Relaxed structures: WGeSi

The outermost plane of Ge on both faces of a (110) film of WGeSi was replaced by C, Ta or Pt. The film has 15 atoms in its cell. They relaxed, at the in-plane lattice that an earlier step gave it.

A (110) film of WGeSi, about 12 Å thick, relaxed in PBE (GPAW):
15
Lattice="4.6579 0 0 -2.3158 4.0263 0 0 0 22.2965" pbc="T T F"
Ge 1.244 3.395 6.29
Si 1.111 0.639 6.506
W -1.13 2.029 6.647
Ge 2.327 1.339 8.805
Si -0.009 2.674 8.783
W 0.005 0.003 8.871
Si 1.128 0.649 11.148
W -1.146 2.02 11.148
Ge 1.159 3.346 11.148
W 0.005 0.003 13.426
Ge 2.327 1.339 13.491
Si -0.009 2.674 13.513
W -1.13 2.029 15.65
Si 1.111 0.639 15.79
Ge 1.244 3.395 16.006

A (110) film of WGeSi, about 12 Å thick, with C for the outermost Ge, relaxed in PBE (GPAW):
15
Lattice="4.6579 0 0 -2.3158 4.0263 0 0 0 22.719" pbc="T T F"
Si 1.241 0.714 6.481
W 3.392 1.951 6.914
C 1.996 3.827 6.922
Ge 2.147 1.235 9.009
Si -0.163 2.585 9.037
W 2.17 3.927 9.027
Si 0.979 0.563 11.36
W 3.352 1.928 11.36
Ge 1 3.254 11.36
Ge 2.147 1.235 13.71
Si -0.163 2.585 13.682
W 2.17 3.927 13.692
W 3.392 1.951 15.805
C 1.996 3.827 15.797
Si 1.241 0.714 16.238

A (110) film of WGeSi, about 12 Å thick, with Ta for the outermost Ge, relaxed in PBE (GPAW):
15
Lattice="4.6579 0 0 -2.3158 4.0263 0 0 0 22.719" pbc="T T F"
Si 1.127 0.648 6.443
Ta 1.181 3.358 6.43
W -1.138 2.025 6.904
W 0.002 0.001 9.007
Si 0.047 2.706 8.954
Ge 2.318 1.333 9.078
Si 1.115 0.641 11.36
W -1.129 2.03 11.36
Ge 1.179 3.357 11.36
Ge 2.318 1.333 13.641
W 0.002 0.001 13.712
Si 0.047 2.706 13.765
W -1.138 2.025 15.815
Si 1.127 0.648 16.276
Ta 1.181 3.358 16.289

A (110) film of WGeSi, about 12 Å thick, with Pt for the outermost Ge, relaxed in PBE (GPAW):
15
Lattice="4.6579 0 0 -2.3158 4.0263 0 0 0 22.719" pbc="T T F"
Pt 1.171 3.353 6.5
Si 1.15 0.661 6.652
W -1.126 2.031 6.855
Ge 2.316 1.332 9.027
Si 0.007 2.683 9.011
W 0.009 0.005 9.071
Si 1.142 0.657 11.36
W -1.133 2.027 11.36
Ge 1.175 3.355 11.36
W 0.009 0.005 13.648
Ge 2.316 1.332 13.692
Si 0.007 2.683 13.708
W -1.126 2.031 15.864
Si 1.15 0.661 16.067
Pt 1.171 3.353 16.219
